Relaxed structures: GdRh3B

A uniaxial stress strained GdRh3B along [001]. Positive strain is tensile. The atoms and the rest of the lattice relaxed, so that the only stress is the imposed one.

GdRh3B (Pm-3m), -1.2% uniaxial strain along [001], spin-polarized, relaxed in PBEsol (VASP):
{"group": "P4/mmm", "cell": {"a": 4.175, "c": 4.113}, "sites": [["B", "1d", 0.5, 0.5, 0.5], ["Gd", "1a", 0, 0, 0], ["Rh", "1c", 0.5, 0.5, 0], ["Rh", "2e", 0, 0.5, 0.5]]}

GdRh3B (Pm-3m), -2.4% uniaxial strain along [001], spin-polarized, relaxed in PBEsol (VASP):
{"group": "P4/mmm", "cell": {"a": 4.188, "c": 4.063}, "sites": [["B", "1d", 0.5, 0.5, 0.5], ["Gd", "1a", 0, 0, 0], ["Rh", "1c", 0.5, 0.5, 0], ["Rh", "2e", 0, 0.5, 0.5]]}

GdRh3B (Pm-3m), -3.6% uniaxial strain along [001], spin-polarized, relaxed in PBEsol (VASP):
{"group": "P4/mmm", "cell": {"a": 4.202, "c": 4.013}, "sites": [["B", "1d", 0.5, 0.5, 0.5], ["Gd", "1a", 0, 0, 0], ["Rh", "1c", 0.5, 0.5, 0], ["Rh", "2e", 0, 0.5, 0.5]]}

GdRh3B (Pm-3m), -3.6% uniaxial strain along [001], other dimensions held, spin-polarized, relaxed in PBEsol (VASP):
{"group": "P4/mmm", "cell": {"a": 4.163, "c": 4.013}, "sites": [["B", "1d", 0.5, 0.5, 0.5], ["Gd", "1a", 0, 0, 0], ["Rh", "1c", 0.5, 0.5, 0], ["Rh", "2e", 0, 0.5, 0.5]]}
